Relaxed structures: InAs

Superlattices of InAs and InSb were built with (001) interfaces. Each has n planes of As and then n of Sb, and n was varied. Each stands free: its atoms and lattice relaxed, so the two kinds of layer share one in-plane lattice. The two pure crystals are given unstrained, in the same structure.

InAs (Fm-3m), relaxed in OFR2 (VASP):
{"group": "Fm-3m", "cell": {"a": 5.65}, "sites": [["As", "4b", 0, 0, 0.5], ["In", "4a", 0, 0, 0]]}

InAs (Fm-3m), relaxed in TPSS (VASP):
{"group": "Fm-3m", "cell": {"a": 5.713}, "sites": [["As", "4b", 0, 0, 0.5], ["In", "4a", 0, 0, 0]]}

InAs (Fm-3m), relaxed in vdW-DF-cx (SIESTA):
{"group": "Fm-3m", "cell": {"a": 5.708}, "sites": [["As", "4b", 0, 0, 0.5], ["In", "4a", 0, 0, 0]]}

In2SbAs (P4/mmm), 1 + 1 superlattice, unstable to distortion according to a learned potential, relaxed in r2SCAN (VASP):
{"group": "P4/mmm", "cell": {"a": 4.181, "c": 5.891}, "sites": [["As", "1b", 0, 0, 0.5], ["In", "1a", 0, 0, 0], ["In", "1d", 0.5, 0.5, 0.5], ["Sb", "1c", 0.5, 0.5, 0]]}

In2SbAs (P4/mmm), 1 + 1 superlattice, unstable to distortion according to a learned potential, relaxed in PBEsol (VASP):
{"group": "P4/mmm", "cell": {"a": 4.153, "c": 5.844}, "sites": [["As", "1b", 0, 0, 0.5], ["In", "1a", 0, 0, 0], ["In", "1d", 0.5, 0.5, 0.5], ["Sb", "1c", 0.5, 0.5, 0]]}

In2SbAs (P4/mmm), 1 + 1 superlattice, unstable to distortion according to a learned potential, relaxed in OFR2 (VASP):
{"group": "P4/mmm", "cell": {"a": 4.147, "c": 5.84}, "sites": [["As", "1b", 0, 0, 0.5], ["In", "1a", 0, 0, 0], ["In", "1d", 0.5, 0.5, 0.5], ["Sb", "1c", 0.5, 0.5, 0]]}

In2SbAs (P4/mmm), 1 + 1 superlattice, unstable to distortion according to a learned potential, relaxed in TPSS (VASP):
{"group": "P4/mmm", "cell": {"a": 4.193, "c": 5.907}, "sites": [["As", "1b", 0, 0, 0.5], ["In", "1a", 0, 0, 0], ["In", "1d", 0.5, 0.5, 0.5], ["Sb", "1c", 0.5, 0.5, 0]]}

In2SbAs (P4/mmm), 1 + 1 superlattice, unstable to distortion according to a learned potential, relaxed in vdW-DF-cx (SIESTA):
{"group": "P4/mmm", "cell": {"a": 4.19, "c": 5.9}, "sites": [["As", "1b", 0, 0, 0.5], ["In", "1a", 0, 0, 0], ["In", "1d", 0.5, 0.5, 0.5], ["Sb", "1c", 0.5, 0.5, 0]]}

In2SbAs (P4/nmm), 2 + 2 superlattice, unstable to distortion according to a learned potential, relaxed in r2SCAN (VASP):
{"group": "P4/nmm", "origin": 2, "cell": {"a": 4.181, "c": 11.767}, "sites": [["As", "2c", 0.25, 0.25, 0.1199], ["In", "2c", 0.25, 0.25, 0.3596], ["In", "2c", 0.25, 0.25, 0.8844], ["Sb", "2c", 0.25, 0.25, 0.6275]]}

In2SbAs (P4/nmm), 2 + 2 superlattice, unstable to distortion according to a learned potential, relaxed in PBEsol (VASP):
{"group": "P4/nmm", "origin": 2, "cell": {"a": 4.151, "c": 11.673}, "sites": [["As", "2c", 0.25, 0.25, 0.1206], ["In", "2c", 0.25, 0.25, 0.3599], ["In", "2c", 0.25, 0.25, 0.8831], ["Sb", "2c", 0.25, 0.25, 0.625]]}

In2SbAs (P4/mmm), 3 + 3 superlattice, unstable to distortion according to a learned potential, relaxed in r2SCAN (VASP):
{"group": "P4/mmm", "cell": {"a": 4.182, "c": 17.644}, "sites": [["As", "1c", 0.5, 0.5, 0], ["As", "2g", 0, 0, 0.1603], ["In", "1a", 0, 0, 0], ["In", "1d", 0.5, 0.5, 0.5], ["In", "2g", 0, 0, 0.3207], ["In", "2h", 0.5, 0.5, 0.1565], ["Sb", "1b", 0, 0, 0.5], ["Sb", "2h", 0.5, 0.5, 0.3283]]}

In2SbAs (P4/mmm), 3 + 3 superlattice, unstable to distortion according to a learned potential, relaxed in PBEsol (VASP):
{"group": "P4/mmm", "cell": {"a": 4.162, "c": 17.433}, "sites": [["As", "1c", 0.5, 0.5, 0], ["As", "2g", 0, 0, 0.1609], ["In", "1a", 0, 0, 0], ["In", "1d", 0.5, 0.5, 0.5], ["In", "2g", 0, 0, 0.3213], ["In", "2h", 0.5, 0.5, 0.157], ["Sb", "1b", 0, 0, 0.5], ["Sb", "2h", 0.5, 0.5, 0.3287]]}

InSb (Fm-3m), unstable to distortion according to a learned potential, relaxed in r2SCAN (VASP):
{"group": "Fm-3m", "cell": {"a": 6.091}, "sites": [["In", "4a", 0, 0, 0], ["Sb", "4b", 0, 0, 0.5]]}

InSb (Fm-3m), unstable to distortion according to a learned potential, relaxed in OFR2 (VASP):
{"group": "Fm-3m", "cell": {"a": 6.032}, "sites": [["In", "4a", 0, 0, 0], ["Sb", "4b", 0, 0, 0.5]]}

InSb (Fm-3m), unstable to distortion according to a learned potential, relaxed in TPSS (VASP):
{"group": "Fm-3m", "cell": {"a": 6.101}, "sites": [["In", "4a", 0, 0, 0], ["Sb", "4b", 0, 0, 0.5]]}

InSb (Fm-3m), unstable to distortion according to a learned potential, relaxed in vdW-DF-cx (SIESTA):
{"group": "Fm-3m", "cell": {"a": 6.09}, "sites": [["In", "4a", 0, 0, 0], ["Sb", "4b", 0, 0, 0.5]]}
